Relaxed structures: ZrMoO6

Biaxial strain was applied to ZrMoO6 in the (100) plane. Positive strain is tensile. Indices refer to the conventional cell of the ordered crystal (Pmm2). The atoms and the rest of the lattice relaxed, so that the only stress is the imposed one.

ZrMoO6 (Pmm2), -1% biaxial strain in the (100) plane, relaxed in PBEsol (VASP):
{"group": "Pmm2", "cell": {"a": 3.87, "b": 7.691, "c": 4.081}, "sites": [["Mo", "1b", 0, 0.5, 0.1275], ["O", "1a", 0, 0, 0.4383], ["O", "1b", 0, 0.5, 0.5509], ["O", "1c", 0.5, 0, 0.8231], ["O", "1d", 0.5, 0.5, 0.074], ["O", "2g", 0, 0.2679, 0.0192], ["Zr", "1a", 0, 0, 0.9396]]}

ZrMoO6 (Pmm2), -2% biaxial strain in the (100) plane, relaxed in PBEsol (VASP):
{"group": "Pmm2", "cell": {"a": 3.876, "b": 7.614, "c": 4.04}, "sites": [["Mo", "1b", 0, 0.5, 0.1362], ["O", "1a", 0, 0, 0.4238], ["O", "1b", 0, 0.5, 0.565], ["O", "1c", 0.5, 0, 0.8067], ["O", "1d", 0.5, 0.5, 0.0873], ["O", "2g", 0, 0.2667, 0.0246], ["Zr", "1a", 0, 0, 0.9236]]}

ZrMoO6 (Pmm2), -3% biaxial strain in the (100) plane, relaxed in PBEsol (VASP):
{"group": "Pmm2", "cell": {"a": 3.881, "b": 7.536, "c": 3.999}, "sites": [["Mo", "1b", 0, 0.5, 0.1454], ["O", "1a", 0, 0, 0.4069], ["O", "1b", 0, 0.5, 0.5799], ["O", "1c", 0.5, 0, 0.7889], ["O", "1d", 0.5, 0.5, 0.1011], ["O", "2g", 0, 0.265, 0.0319], ["Zr", "1a", 0, 0, 0.9059]]}

ZrMoO6 (Pmm2), -3% biaxial strain in the (100) plane, other dimensions held, relaxed in PBEsol (VASP):
{"group": "Pmm2", "cell": {"a": 3.863, "b": 7.536, "c": 3.999}, "sites": [["Mo", "1b", 0, 0.5, 0.1466], ["O", "1a", 0, 0, 0.4067], ["O", "1b", 0, 0.5, 0.5812], ["O", "1c", 0.5, 0, 0.7826], ["O", "1d", 0.5, 0.5, 0.101], ["O", "2g", 0, 0.2647, 0.0338], ["Zr", "1a", 0, 0, 0.9059]]}
